Relaxed structures: Rb2CdSnCl6

Films of Rb2CdSnCl6 with (10-10) faces were cut to different thicknesses. Each has the bulk's composition, and bare surfaces. Indices refer to the conventional cell of the ordered crystal (R-3). The in-plane lattice was held at the bulk's, and all atoms relaxed.

Rb2CdSnCl6 (R-3), relaxed in PBEsol (GPAW):
{"group": "R-3", "cell": {"a": 7.561, "c": 17.855}, "sites": [["Cd", "3a", 0, 0, 0], ["Cl", "18f", 0.0142, 0.5741, 0.7492], ["Rb", "6c", 0, 0, 0.2434], ["Sn", "3b", 0, 0, 0.5]]}

Rb2CdSnCl6 (R-3), relaxed in rVV10 (our DFT code):
{"group": "R-3", "cell": {"a": 7.694, "c": 17.807}, "sites": [["Cd", "3a", 0, 0, 0], ["Cl", "18f", 0.0146, 0.5841, 0.7494], ["Rb", "6c", 0, 0, 0.2447], ["Sn", "3b", 0, 0, 0.5]]}

Rb2CdSnCl6 (R-3), relaxed in r2SCAN+rVV10 (our DFT code):
{"group": "R-3", "cell": {"a": 7.605, "c": 17.782}, "sites": [["Cd", "3a", 0, 0, 0], ["Cl", "18f", 0.0141, 0.5753, 0.749], ["Rb", "6c", 0, 0, 0.2464], ["Sn", "3b", 0, 0, 0.5]]}

The (10-10) surface of Rb2CdSnCl6 (R-3), 4.4 Å film, relaxed in r2SCAN (our DFT code):
20
Lattice="7.6404 0 0 0 18.0497 0 0 0 16.5837" pbc="T T F"
Cl 5.216 3.814 6.55
Cl 0.839 1.547 6.73
Cl 4.869 15.897 6.969
Rb 7.493 8.601 7.207
Cl 1.202 14.386 7.186
Cl 2.694 7.207 7.3
Cl 5.65 11.352 7.317
Rb 3.916 1.044 7.823
Sn 0.101 3.621 7.959
Cd 4.045 5.313 8.188
Cd 7.416 12.737 8.396
Sn 3.719 14.428 8.625
Rb 7.545 17.006 8.761
Cl 5.81 6.697 9.267
Cl 1.126 10.843 9.283
Cl 2.618 3.664 9.397
Rb 3.968 9.449 9.376
Cl 6.592 2.153 9.614
Cl 2.981 16.503 9.854
Cl 6.244 14.235 10.034

The (10-10) surface of Rb2CdSnCl6 (R-3), 4.4 Å film, relaxed in PBEsol (GPAW):
20
Lattice="7.5622 0 0 0 17.8595 0 0 0 16.5837" pbc="T T F"
Cl 5.168 3.754 6.57
Cl 0.837 1.561 6.75
Cl 4.839 15.832 6.93
Cl 2.68 7.161 7.222
Rb 7.432 8.537 7.242
Cl 1.197 14.162 7.175
Cl 5.589 11.228 7.363
Rb 3.845 1.059 7.899
Sn 0.047 3.575 8.037
Cd 3.987 5.281 8.139
Cd 7.357 12.578 8.445
Sn 3.734 14.284 8.547
Rb 7.498 16.801 8.685
Cl 5.754 6.632 9.221
Rb 3.911 9.323 9.341
Cl 2.585 3.698 9.409
Cl 1.101 10.699 9.362
Cl 6.505 2.028 9.654
Cl 2.944 16.299 9.833
Cl 6.175 14.106 10.014

The (10-10) surface of Rb2CdSnCl6 (R-3), 4.4 Å film, relaxed in rVV10 (our DFT code):
20
Lattice="7.6964 0 0 0 17.7977 0 0 0 16.5837" pbc="T T F"
Cl 5.275 3.757 6.465
Cl 0.846 1.454 6.735
Cl 5.01 15.717 6.945
Rb 7.544 8.525 7.183
Cl 1.212 14.212 7.164
Cl 2.674 7.126 7.3
Cl 5.627 11.213 7.375
Rb 3.938 1.006 7.76
Sn 0.075 3.561 7.985
Cd 4.073 5.215 8.153
Cd 7.472 12.583 8.431
Sn 3.773 14.237 8.599
Rb 7.606 16.792 8.823
Cl 5.917 6.585 9.209
Cl 1.174 10.671 9.283
Cl 2.636 3.586 9.42
Rb 4 9.272 9.4
Cl 6.535 2.08 9.638
Cl 3.002 16.343 9.849
Cl 6.27 14.04 10.119

The (10-10) surface of Rb2CdSnCl6 (R-3), 4.4 Å film, relaxed in r2SCAN+rVV10 (our DFT code):
20
Lattice="7.6061 0 0 0 17.7864 0 0 0 16.5837" pbc="T T F"
Cl 5.186 3.776 6.46
Cl 0.759 1.43 6.738
Cl 4.945 15.55 7.024
Rb 7.441 8.482 7.195
Cl 5.598 11.24 7.334
Cl 1.217 14.292 7.255
Cl 2.655 7.077 7.367
Rb 3.919 0.968 7.632
Sn 0.103 3.584 7.877
Cd 4.031 5.171 8.19
Cd 7.378 12.615 8.394
Sn 3.7 14.203 8.706
Rb 7.49 16.818 8.952
Cl 5.811 6.547 9.249
Cl 1.148 10.709 9.216
Cl 2.586 3.495 9.328
Rb 3.968 9.304 9.389
Cl 6.464 2.236 9.56
Cl 3.044 16.356 9.845
Cl 6.223 14.01 10.124

The (10-10) surface of Rb2CdSnCl6 (R-3), 4.4 Å film, relaxed in HSE06 (our DFT code):
20
Lattice="7.652 0 0 0 18.2435 0 0 0 16.5837" pbc="T T F"
Cl 5.228 3.858 6.587
Cl 0.857 1.595 6.726
Cl 4.841 16.198 6.941
Cl 2.716 7.307 7.201
Rb 7.528 8.697 7.234
Cl 1.187 14.444 7.178
Cl 5.692 11.429 7.336
Rb 3.896 1.108 7.904
Sn 0.069 3.602 8.021
Cd 4.037 5.428 8.145
Cd 7.441 12.816 8.438
Sn 3.757 14.642 8.562
Rb 7.582 17.135 8.68
Cl 5.786 6.815 9.248
Cl 2.639 3.799 9.405
Rb 3.95 9.546 9.35
Cl 1.11 10.936 9.383
Cl 6.637 2.046 9.643
Cl 2.969 16.648 9.858
Cl 6.25 14.385 9.997

The (10-10) surface of Rb2CdSnCl6 (R-3), 6.6 Å film, relaxed in r2SCAN (our DFT code):
30
Lattice="7.6404 0 0 0 18.0497 0 0 0 18.7688" pbc="T T F"
Cl 5.232 17.12 6.585
Cl 2.828 7.6 6.734
Sn 3.673 15.101 6.804
Rb 3.827 1.977 6.888
Cl 6.068 4.641 7.421
Cl 0.755 1.201 7.517
Cl 7.361 10.195 7.771
Rb 4.097 10.457 7.832
Cd 4.185 6.093 8.022
Cl 2.046 12.963 7.967
Cl 5.483 13.887 8.085
Cl 2.486 4.43 8.921
Cl 2.69 16.322 8.933
Rb 7.052 16.642 9.345
Sn 0 3.008 9.384
Rb 0.588 7.424 9.424
Cd 0 12.033 9.384
Cl 5.154 1.586 9.848
Cl 4.951 7.744 9.835
Cl 2.158 10.179 10.684
Cd 3.456 17.974 10.746
Cl 5.595 11.104 10.801
Rb 3.544 13.609 10.937
Cl 0.279 13.871 10.997
Cl 1.572 1.376 11.348
Cl 6.885 4.816 11.252
Rb 3.814 4.04 11.881
Sn 3.968 8.965 11.965
Cl 4.812 16.467 12.035
Cl 2.408 6.946 12.184

The (10-10) surface of Rb2CdSnCl6 (R-3), 6.6 Å film, relaxed in PBEsol (GPAW):
30
Lattice="7.5622 0 0 0 17.8595 0 0 0 18.7688" pbc="T T F"
Cl 5.183 16.928 6.553
Cl 2.8 7.546 6.76
Sn 3.616 14.92 6.819
Rb 3.765 1.912 6.947
Cl 5.99 4.556 7.435
Cl 0.716 1.186 7.513
Cl 7.288 10.08 7.802
Rb 4.065 10.34 7.878
Cl 2.03 12.83 7.949
Cd 4.141 6.024 8.011
Cl 5.438 13.713 8.09
Cl 2.443 4.384 8.908
Cl 2.651 16.182 8.927
Rb 6.958 16.461 9.292
Sn 0 2.977 9.384
Cd 0 11.906 9.384
Rb 0.604 7.352 9.477
Cl 4.911 7.63 9.842
Cl 5.119 1.569 9.861
Cl 2.124 10.099 10.679
Cl 5.532 10.983 10.82
Cd 3.421 17.788 10.758
Rb 3.497 13.472 10.891
Cl 0.274 13.732 10.966
Cl 1.572 1.397 11.334
Cl 6.846 4.767 11.256
Rb 3.797 4.041 11.822
Sn 3.946 8.893 11.95
Cl 4.762 16.266 12.009
Cl 2.38 6.885 12.216

The (10-10) surface of Rb2CdSnCl6 (R-3), 6.6 Å film, relaxed in rVV10 (our DFT code):
30
Lattice="7.6964 0 0 0 17.7977 0 0 0 18.7688" pbc="T T F"
Cl 5.292 16.936 6.572
Cl 2.803 7.562 6.771
Sn 3.703 14.879 6.764
Rb 3.821 1.969 6.911
Cl 6.136 4.566 7.359
Cl 0.767 1.147 7.494
Cl 7.373 9.998 7.775
Cl 2.04 12.762 7.848
Rb 4.154 10.324 7.896
Cd 4.243 6.036 7.999
Cl 5.537 13.641 8.107
Cl 2.518 4.363 8.934
Cl 2.632 16.1 8.904
Rb 7.076 16.423 9.323
Sn 0 2.966 9.384
Rb 0.621 7.307 9.446
Cd 0 11.865 9.384
Cl 5.179 1.569 9.835
Cl 5.065 7.631 9.865
Cl 2.16 10.089 10.662
Cd 3.453 17.694 10.77
Cl 5.656 10.968 10.921
Rb 3.543 13.407 10.873
Cl 0.324 13.732 10.993
Cl 6.929 4.786 11.275
Cl 1.56 1.366 11.41
Rb 3.875 3.964 11.858
Sn 3.994 8.852 12.005
Cl 4.893 16.169 11.998
Cl 2.405 6.794 12.197

The (10-10) surface of Rb2CdSnCl6 (R-3), 6.6 Å film, relaxed in r2SCAN+rVV10 (our DFT code):
30
Lattice="7.6061 0 0 0 17.7864 0 0 0 18.7688" pbc="T T F"
Cl 5.235 16.894 6.651
Cl 2.808 7.486 6.761
Sn 3.68 14.868 6.803
Rb 3.817 1.987 6.875
Cl 6.086 4.603 7.423
Cl 0.78 1.162 7.527
Cl 7.317 10.03 7.762
Rb 4.084 10.312 7.849
Cl 2.026 12.781 7.945
Cd 4.185 6.011 8.066
Cl 5.471 13.658 8.123
Cl 2.495 4.344 8.944
Cl 2.655 16.059 8.915
Sn 0 2.964 9.384
Rb 0.584 7.295 9.381
Cd 0 11.858 9.384
Rb 7.022 16.421 9.388
Cl 5.111 1.585 9.825
Cl 4.951 7.657 9.854
Cl 2.136 10.057 10.646
Cd 3.421 17.704 10.703
Cl 5.58 10.935 10.823
Rb 3.522 13.404 10.919
Cl 0.289 13.685 11.007
Cl 6.826 4.767 11.242
Cl 1.52 1.326 11.346
Rb 3.789 3.942 11.894
Sn 3.926 8.848 11.966
Cl 4.798 16.229 12.008
Cl 2.371 6.822 12.118

The (10-10) surface of Rb2CdSnCl6 (R-3), 6.6 Å film, relaxed in HSE06 (our DFT code):
30
Lattice="7.652 0 0 0 18.2435 0 0 0 18.7688" pbc="T T F"
Cl 5.182 17.29 6.446
Cl 2.856 7.682 6.689
Sn 3.623 15.294 6.784
Rb 3.819 1.96 6.883
Cl 6.034 4.655 7.402
Cl 0.731 1.253 7.49
Cl 7.373 10.31 7.799
Rb 4.093 10.546 7.82
Cd 4.176 6.144 7.962
Cl 2.066 13.076 7.979
Cl 5.469 14.103 8.005
Cl 2.472 4.511 8.916
Cl 2.718 16.55 8.94
Rb 7.06 16.801 9.256
Sn 0 3.041 9.384
Cd 0 12.162 9.384
Rb 0.592 7.523 9.513
Cl 4.934 7.774 9.828
Cl 5.18 1.57 9.852
Cl 2.183 10.221 10.764
Cl 5.586 11.249 10.79
Cd 3.476 18.181 10.807
Rb 3.559 13.778 10.949
Cl 0.278 14.014 10.97
Cl 6.921 4.828 11.279
Cl 1.618 1.426 11.367
Rb 3.833 4.121 11.886
Sn 4.029 9.031 11.985
Cl 4.796 16.642 12.08
Cl 2.47 7.035 12.323

The (10-10) surface of Rb2CdSnCl6 (R-3), 8.7 Å film, relaxed in r2SCAN (our DFT code):
40
Lattice="7.6404 0 0 0 18.0497 0 0 0 20.9539" pbc="T T F"
Cl 2.677 7.741 6.299
Cl 5.89 16.835 6.532
Cl 5.737 4.466 6.854
Sn 4.133 15.174 7.083
Cl 0.795 1.347 7.232
Rb 4.071 1.611 7.43
Cd 4.064 6.126 7.448
Cl 7.202 10.377 7.362
Rb 3.948 10.47 7.742
Cl 2.3 4.669 8.697
Cl 1.797 13.406 8.658
Cl 5.644 13.868 8.702
Rb 0.424 7.541 8.832
Sn 0.149 2.99 9.01
Cl 3.379 16.679 8.957
Cd 7.579 11.893 9.281
Cl 4.838 7.514 9.377
Rb 0.124 16.466 9.396
Cl 5.757 1.061 10.181
Cl 1.926 10.22 10.337
Cl 1.894 1.813 10.617
Cl 5.704 10.972 10.773
Cl 6.623 4.519 11.577
Rb 3.696 13.617 11.558
Cd 3.882 0.141 11.673
Sn 3.671 9.043 11.944
Cl 0.441 13.404 11.997
Rb 3.397 4.492 12.122
Cl 1.52 7.365 12.257
Cl 5.817 16.215 12.252
Cl 2.023 16.677 12.296
Rb 7.513 1.563 13.212
Cd 7.397 5.907 13.506
Rb 7.389 10.422 13.524
Cl 4.258 1.657 13.591
Cl 3.025 10.687 13.722
Sn 7.328 14.909 13.871
Cl 5.724 7.567 14.1
Cl 5.571 13.248 14.422
Cl 1.143 4.292 14.654

The (10-10) surface of Rb2CdSnCl6 (R-3), 8.7 Å film, relaxed in PBEsol (GPAW):
40
Lattice="7.5622 0 0 0 17.8595 0 0 0 20.9539" pbc="T T F"
Cl 2.771 7.614 6.352
Cl 5.726 16.688 6.579
Cl 5.675 4.288 7.041
Sn 4.024 14.981 7.184
Cl 0.66 1.323 7.264
Cl 7.145 10.289 7.361
Rb 3.877 1.541 7.514
Cd 4.046 6 7.601
Rb 3.959 10.336 7.773
Cl 1.819 13.289 8.601
Cl 5.608 13.69 8.738
Cl 2.23 4.65 8.787
Rb 0.503 7.53 8.819
Sn 0.021 2.963 9.059
Cl 3.321 16.488 9.087
Cd 7.555 11.765 9.282
Cl 4.894 7.451 9.426
Rb 0.081 16.317 9.386
Cl 5.669 1.089 10.175
Cl 1.923 10.16 10.324
Cl 1.858 1.746 10.63
Cl 5.674 10.817 10.779
Cl 6.449 4.456 11.528
Rb 3.7 13.449 11.568
Cd 3.788 0.141 11.672
Sn 3.76 8.943 11.895
Cl 0.46 13.278 11.867
Rb 3.279 4.376 12.135
Cl 1.551 7.257 12.167
Cl 5.735 16.076 12.216
Cl 1.962 16.477 12.353
Rb 7.384 1.571 13.181
Cd 7.297 5.906 13.353
Rb 7.466 10.365 13.44
Cl 4.199 1.617 13.593
Cl 3.121 10.584 13.69
Sn 7.32 14.784 13.77
Cl 5.669 7.618 13.913
Cl 5.617 13.078 14.375
Cl 1.01 4.292 14.602

The (10-10) surface of Rb2CdSnCl6 (R-3), 8.7 Å film, relaxed in rVV10 (our DFT code):
40
Lattice="7.6964 0 0 0 17.7977 0 0 0 20.9539" pbc="T T F"
Cl 2.819 7.747 6.42
Cl 5.838 16.762 6.606
Cl 5.873 4.394 6.981
Cl 0.79 1.219 7.189
Sn 4.103 15.017 7.153
Cl 7.188 10.217 7.368
Rb 3.962 1.67 7.549
Cd 4.181 6.1 7.616
Rb 3.995 10.458 7.844
Cl 1.868 13.25 8.496
Cl 2.374 4.652 8.792
Rb 0.486 7.442 8.841
Cl 5.687 13.67 8.76
Sn 0.062 2.934 8.965
Cl 3.351 16.487 9.143
Cd 7.673 11.738 9.292
Rb 0.112 16.232 9.375
Cl 5.028 7.444 9.577
Cl 5.862 1.067 10.106
Cl 1.904 10.096 10.315
Cl 1.944 1.769 10.639
Cl 5.683 10.799 10.848
Cl 6.517 4.421 11.377
Rb 3.736 13.43 11.579
Cd 3.872 0.128 11.662
Cl 0.497 13.176 11.811
Sn 3.786 8.931 11.989
Rb 3.362 4.424 12.113
Cl 1.474 7.214 12.162
Cl 5.857 15.992 12.194
Cl 1.98 16.413 12.458
Rb 7.55 1.407 13.11
Cd 7.363 5.765 13.337
Rb 7.583 10.195 13.405
Cl 4.357 1.648 13.586
Cl 3.058 10.646 13.765
Sn 7.442 14.646 13.801
Cl 5.672 7.471 13.973
Cl 5.706 12.901 14.348
Cl 1.03 4.118 14.534
